Relaxed structures: Ga3Al5P5As3

In Ga3Al5P5As3, one Ga atom in 6 (site 3 of 3) was replaced by Si or Cd. All runs used one cell of 32 atoms, in which the atoms and the lattice relaxed.

Ga3Al5P5As3 (Cm), relaxed in r2SCAN+SOC (our DFT code):
{"group": "Cm", "cell": {"a": 25.694, "b": 3.923, "c": 6.792, "beta": 95.02}, "sites": [["Al", "2a", 0.0019, 0, 0.0072], ["Al", "2a", 0.1242, 0, 0.3758], ["Al", "2a", 0.2474, 0.5, 0.2565], ["Al", "2a", 0.3741, 0.5, 0.6174], ["Al", "2a", 0.4991, 0, 0.4944], ["As", "2a", 0.0331, 0.5, 0.8422], ["As", "2a", 0.2796, 0, 0.0945], ["As", "2a", 0.4066, 0.5, 0.9675], ["Ga", "2a", 0.1286, 0.5, 0.875], ["Ga", "2a", 0.2501, 0, 0.7426], ["Ga", "2a", 0.3748, 0, 0.1313], ["P", "2a", 0.0311, 0, 0.3469], ["P", "2a", 0.1548, 0.5, 0.2214], ["P", "2a", 0.1576, 0, 0.7162], ["P", "2a", 0.2812, 0.5, 0.592], ["P", "2a", 0.406, 0, 0.4693]]}

Ga3Al5P5As3 (started in Cm), relaxed in LDA (CP2K):
32
Lattice="0.5902 3.8892 -6.7086 -0.5902 3.8892 6.7086 12.7319 1.9446 0.0039" pbc="T T T"
Ga 6.799 5.834 -4.976
P 9.138 5.835 -4.8
Al 3.57 3.889 -4.14
P 5.92 3.889 -3.966
Al 0.318 1.944 -3.319
Al 0.318 5.834 -3.319
P 2.673 5.834 -3.148
Al 9.794 5.834 -2.52
P 12.148 5.834 -2.327
Al 6.588 3.889 -1.718
P 8.924 3.889 -1.484
P 8.924 7.779 -1.484
Ga 3.266 1.944 -0.881
Ga 3.266 5.834 -0.881
As 5.672 1.944 -0.632
As 5.672 5.834 -0.632
Al 12.685 5.834 -0.047
As 2.358 3.889 0.221
As 2.358 7.778 0.221
Ga 9.377 3.89 0.842
Ga 9.377 7.78 0.842
As 11.795 3.889 1.061
As 11.795 7.778 1.061
Ga 6.209 5.834 1.733
P 8.548 5.835 1.908
Al 2.98 3.889 2.568
P 5.33 3.889 2.743
P 2.083 5.834 3.561
Al 9.204 5.834 4.189
P 11.558 5.834 4.382
Al 5.997 3.889 4.991
Al 12.095 5.834 6.662

Si substituting for Ga (site 3 of 3) in Ga3Al5P5As3 (Cm), 1 in 6, relaxed in r2SCAN (our DFT code):
32
Lattice="0.6023 3.9301 -6.7839 -0.608 3.9021 6.7672 12.7834 1.9487 -0.024" pbc="T T T"
Ga 6.846 5.882 -5.055
P 9.196 5.88 -4.877
Al 3.608 3.904 -4.181
P 5.961 3.927 -4.029
Al 0.306 1.963 -3.354
Al 0.312 5.887 -3.343
P 2.711 5.884 -3.143
Al 9.827 5.875 -2.576
P 12.198 5.873 -2.379
Al 6.604 3.911 -1.767
P 8.953 3.925 -1.516
P 8.938 7.822 -1.528
Ga 3.301 1.957 -0.932
Si 3.267 5.859 -0.907
As 5.704 1.963 -0.652
As 5.63 5.877 -0.672
Al 12.735 5.879 -0.086
As 2.396 3.934 0.203
As 2.396 7.802 0.182
Ga 9.438 3.903 0.828
Ga 9.399 7.818 0.815
As 11.895 3.907 1.048
As 11.836 7.822 1.036
Ga 6.209 5.861 1.731
P 8.568 5.857 1.888
Al 2.993 3.922 2.596
P 5.346 3.902 2.746
P 2.071 5.868 3.571
Al 9.193 5.857 4.197
P 11.572 5.86 4.393
Al 5.989 3.912 5.005
Al 12.126 5.833 6.683

Si substituting for Ga (site 3 of 3) in Ga3Al5P5As3 (Cm), 1 in 6, relaxed in PBEsol (our DFT code):
32
Lattice="0.6013 3.9084 -6.7688 -0.6013 3.9093 6.7693 12.7544 1.9543 -0.0152" pbc="T T T"
Ga 6.834 5.868 -5.032
P 9.177 5.867 -4.853
Al 3.602 3.892 -4.165
P 5.952 3.917 -4.018
Al 0.303 1.951 -3.347
Al 0.315 5.869 -3.322
P 2.708 5.865 -3.116
Al 9.805 5.865 -2.561
P 12.171 5.862 -2.364
Al 6.6 3.904 -1.761
P 8.944 3.919 -1.496
P 8.931 7.807 -1.504
Ga 3.301 1.955 -0.932
Si 3.267 5.859 -0.885
As 5.628 5.864 -0.654
As 5.699 1.956 -0.644
Al 12.702 5.881 -0.075
As 2.393 3.928 0.206
As 2.39 7.795 0.2
Ga 9.414 3.909 0.844
Ga 9.37 7.816 0.837
As 11.868 3.908 1.063
As 11.803 7.816 1.06
Ga 6.197 5.86 1.747
P 8.549 5.857 1.904
Al 2.992 3.926 2.605
P 5.34 3.902 2.75
P 2.069 5.864 3.58
Al 9.171 5.862 4.207
P 11.546 5.865 4.401
Al 5.99 3.917 5.003
Al 12.093 5.844 6.688

Si substituting for Ga (site 3 of 3) in Ga3Al5P5As3 (Cm), 1 in 6, relaxed in r2SCAN+SOC (our DFT code):
32
Lattice="0.6021 3.9432 -6.7943 -0.6123 3.8836 6.7589 12.7787 1.9403 -0.0329" pbc="T T T"
Ga 6.844 5.883 -5.07
P 9.193 5.883 -4.893
Al 3.607 3.908 -4.192
P 5.96 3.93 -4.043
Al 0.305 1.969 -3.358
Al 0.311 5.889 -3.358
P 2.708 5.889 -3.162
Al 9.822 5.872 -2.593
P 12.192 5.87 -2.397
Al 6.602 3.913 -1.779
P 8.951 3.923 -1.527
P 8.932 7.818 -1.549
Ga 3.298 1.954 -0.935
Si 3.262 5.844 -0.926
As 5.7 1.968 -0.657
As 5.625 5.878 -0.688
Al 12.727 5.865 -0.105
As 2.391 3.928 0.197
As 2.392 7.795 0.162
Ga 9.434 3.89 0.815
Ga 9.391 7.803 0.793
As 11.889 3.895 1.036
As 11.826 7.81 1.014
Ga 6.204 5.845 1.712
P 8.561 5.843 1.869
Al 2.988 3.907 2.586
P 5.341 3.891 2.734
P 2.066 5.858 3.56
Al 9.186 5.837 4.179
P 11.564 5.84 4.375
Al 5.984 3.896 4.996
Al 12.118 5.805 6.665

Si substituting for Ga (site 3 of 3) in Ga3Al5P5As3 (Cm), 1 in 6, relaxed in HSE06 (our DFT code):
32
Lattice="0.5957 3.9365 -6.7673 -0.5961 3.9146 6.7547 12.7924 1.9622 -0.0048" pbc="T T T"
Ga 6.846 5.899 -5.029
P 9.2 5.9 -4.849
Al 3.6 3.918 -4.161
P 5.955 3.938 -4.013
Al 0.307 1.965 -3.343
Al 0.318 5.898 -3.331
P 2.714 5.898 -3.124
Al 9.835 5.893 -2.551
P 12.207 5.894 -2.358
Al 6.608 3.925 -1.753
P 8.959 3.939 -1.501
P 8.946 7.844 -1.511
Ga 3.3 1.962 -0.923
Si 3.269 5.879 -0.889
As 5.632 5.893 -0.66
As 5.708 1.97 -0.644
Al 12.751 5.901 -0.068
As 2.403 3.944 0.205
As 2.401 7.827 0.189
Ga 9.451 3.921 0.842
Ga 9.414 7.847 0.83
As 11.909 3.924 1.063
As 11.851 7.849 1.053
Ga 6.219 5.881 1.74
P 8.581 5.88 1.899
Al 2.997 3.932 2.601
P 5.351 3.918 2.748
P 2.083 5.886 3.565
Al 9.211 5.878 4.207
P 11.59 5.882 4.4
Al 6.001 3.925 5.006
Al 12.148 5.859 6.687

Si substituting for Ga (site 3 of 3) in Ga3Al5P5As3 (Cm), 1 in 6, relaxed in LDA (CP2K):
32
Lattice="0.5984 3.8791 -6.72 -0.5981 3.8849 6.7233 12.6629 1.9414 -0.0167" pbc="T T T"
Ga 6.787 5.826 -4.993
P 9.115 5.825 -4.817
Al 3.575 3.866 -4.136
P 5.907 3.887 -3.983
Al 0.3 1.937 -3.326
Al 0.31 5.827 -3.3
P 2.687 5.824 -3.099
Al 9.738 5.824 -2.541
P 12.086 5.821 -2.346
Al 6.55 3.874 -1.742
P 8.878 3.89 -1.491
P 8.866 7.752 -1.497
Ga 3.276 1.94 -0.926
Si 3.241 5.819 -0.88
As 5.66 1.94 -0.639
As 5.591 5.822 -0.65
Al 12.612 5.841 -0.074
As 2.373 3.897 0.209
As 2.37 7.744 0.206
Ga 9.345 3.885 0.835
Ga 9.306 7.765 0.829
As 11.786 3.883 1.052
As 11.725 7.763 1.05
Ga 6.153 5.822 1.736
P 8.49 5.819 1.893
Al 2.969 3.9 2.586
P 5.299 3.878 2.736
P 2.053 5.825 3.553
Al 9.108 5.823 4.178
P 11.466 5.827 4.372
Al 5.944 3.892 4.973
Al 12.006 5.808 6.642

Cd substituting for Ga (site 3 of 3) in Ga3Al5P5As3 (Cm), 1 in 6, relaxed in r2SCAN (our DFT code):
32
Lattice="0.6066 3.9008 -6.8017 -0.6044 3.9127 6.8088 12.978 1.9571 -0.0018" pbc="T T T"
Ga 6.929 5.854 -5.042
P 9.298 5.853 -4.868
Al 3.649 3.917 -4.195
P 6.03 3.903 -4.014
Al 0.33 1.954 -3.365
Al 0.303 5.854 -3.39
P 2.658 5.856 -3.313
Al 9.982 5.859 -2.56
P 12.371 5.859 -2.364
Al 6.751 3.91 -1.747
P 9.108 3.893 -1.516
P 9.128 7.829 -1.503
Ga 3.365 1.952 -0.922
Cd 3.398 5.861 -0.924
As 5.785 1.954 -0.638
As 5.927 5.862 -0.603
Al 12.901 1.978 -0.047
Al 12.888 5.841 -0.05
As 2.322 3.815 0.275
As 2.332 7.9 0.281
Ga 9.515 3.911 0.844
Ga 9.566 7.818 0.857
As 11.934 3.907 1.073
As 12.018 7.818 1.083
Ga 6.371 5.87 1.78
P 8.731 5.869 1.963
Al 3.048 3.902 2.614
P 5.435 3.913 2.792
P 2.118 5.866 3.609
Al 9.425 5.869 4.253
P 11.799 5.868 4.448
Al 6.158 3.913 5.064

Cd substituting for Ga (site 3 of 3) in Ga3Al5P5As3 (Cm), 1 in 6, relaxed in PBEsol (our DFT code):
32
Lattice="0.6066 3.8913 -6.7907 -0.6044 3.902 6.7971 12.9568 1.9519 -0.0039" pbc="T T T"
Ga 6.917 5.839 -5.032
P 9.279 5.838 -4.862
Al 3.647 3.906 -4.187
P 6.022 3.893 -4.01
Al 0.335 1.95 -3.36
Al 0.308 5.839 -3.385
P 2.658 5.841 -3.301
Al 9.967 5.844 -2.559
P 12.351 5.844 -2.366
Al 6.743 3.901 -1.748
P 9.096 3.883 -1.513
P 9.118 7.809 -1.499
Ga 3.361 1.947 -0.922
Cd 3.386 5.844 -0.927
As 5.777 1.949 -0.636
As 5.903 5.847 -0.6
Al 12.88 1.975 -0.051
Al 12.866 5.825 -0.055
As 2.321 3.812 0.27
As 2.332 7.873 0.275
Ga 9.49 3.901 0.842
Ga 9.546 7.797 0.856
As 11.905 3.897 1.071
As 11.993 7.798 1.079
Ga 6.358 5.855 1.779
P 8.712 5.854 1.958
Al 3.045 3.891 2.61
P 5.428 3.903 2.785
P 2.116 5.85 3.603
Al 9.413 5.854 4.243
P 11.782 5.853 4.436
Al 6.151 3.901 5.052

Cd substituting for Ga (site 3 of 3) in Ga3Al5P5As3 (Cm), 1 in 6, relaxed in r2SCAN+SOC (our DFT code):
32
Lattice="0.6063 3.9017 -6.8029 -0.6043 3.9121 6.809 12.9742 1.9567 -0.0021" pbc="T T T"
Ga 6.927 5.855 -5.043
P 9.296 5.854 -4.869
Al 3.647 3.917 -4.196
P 6.029 3.904 -4.016
Al 0.33 1.954 -3.365
Al 0.304 5.855 -3.391
P 2.658 5.856 -3.313
Al 9.978 5.859 -2.561
P 12.367 5.859 -2.366
Al 6.748 3.91 -1.748
P 9.105 3.893 -1.517
P 9.125 7.829 -1.504
Ga 3.361 1.952 -0.922
Cd 3.396 5.86 -0.924
As 5.783 1.954 -0.639
As 5.925 5.863 -0.603
Al 12.885 5.842 -0.051
Al 12.898 1.978 -0.048
As 2.322 3.816 0.275
As 2.332 7.899 0.28
Ga 9.513 3.911 0.844
Ga 9.563 7.817 0.857
As 11.933 3.907 1.072
As 12.015 7.819 1.082
Ga 6.368 5.869 1.779
P 8.729 5.869 1.962
Al 3.045 3.901 2.614
P 5.433 3.913 2.792
P 2.117 5.865 3.608
Al 9.421 5.869 4.253
P 11.795 5.867 4.448
Al 6.155 3.913 5.064

Cd substituting for Ga (site 3 of 3) in Ga3Al5P5As3 (Cm), 1 in 6, relaxed in HSE06 (our DFT code):
32
Lattice="0.6116 3.8961 -6.8243 -0.6102 3.9008 6.8272 12.9973 1.9514 -0.0115" pbc="T T T"
Ga 6.941 5.843 -5.062
P 9.316 5.842 -4.888
Al 3.656 3.92 -4.204
P 6.038 3.897 -4.027
Al 0.332 1.951 -3.378
Al 0.309 5.843 -3.404
P 2.661 5.846 -3.312
Al 10.001 5.846 -2.58
P 12.39 5.847 -2.385
Al 6.766 3.906 -1.762
P 9.123 3.886 -1.53
P 9.144 7.811 -1.52
Ga 3.39 1.949 -0.958
Cd 3.401 5.848 -0.933
As 5.807 1.949 -0.647
As 5.935 5.85 -0.608
Al 12.912 1.976 -0.062
Al 12.9 5.825 -0.068
As 2.317 3.789 0.287
As 2.326 7.903 0.291
Ga 9.525 3.902 0.838
Ga 9.579 7.798 0.847
As 11.949 3.898 1.069
As 12.037 7.8 1.073
Ga 6.376 5.855 1.78
P 8.742 5.856 1.965
Al 3.048 3.879 2.622
P 5.437 3.902 2.799
P 2.116 5.85 3.599
Al 9.436 5.853 4.254
P 11.812 5.852 4.449
Al 6.168 3.896 5.068

Cd substituting for Ga (site 3 of 3) in Ga3Al5P5As3 (Cm), 1 in 6, relaxed in LDA (CP2K):
32
Lattice="0.6018 3.8671 -6.7441 -0.6005 3.8721 6.7472 12.8615 1.937 -0.0049" pbc="T T T"
Ga 6.865 5.8 -4.997
P 9.211 5.799 -4.829
Al 3.619 3.879 -4.159
P 5.975 3.867 -3.978
Al 0.303 5.8 -3.364
Al 0.33 1.937 -3.339
P 2.637 5.802 -3.283
Al 9.895 5.803 -2.544
P 12.262 5.803 -2.351
Al 6.692 3.874 -1.734
P 9.028 3.856 -1.509
P 9.048 7.755 -1.496
Ga 3.336 1.934 -0.919
Cd 3.362 5.803 -0.915
As 5.737 1.935 -0.633
As 5.863 5.807 -0.6
Al 12.785 1.96 -0.052
Al 12.772 5.783 -0.057
As 2.302 3.784 0.268
As 2.312 7.821 0.272
Ga 9.42 3.873 0.832
Ga 9.475 7.742 0.844
As 11.822 3.869 1.061
As 11.908 7.743 1.066
Ga 6.311 5.812 1.766
P 8.649 5.813 1.942
Al 3.021 3.861 2.587
P 5.385 3.874 2.768
P 2.098 5.807 3.57
Al 9.344 5.81 4.21
P 11.696 5.809 4.402
Al 6.104 3.872 5.018
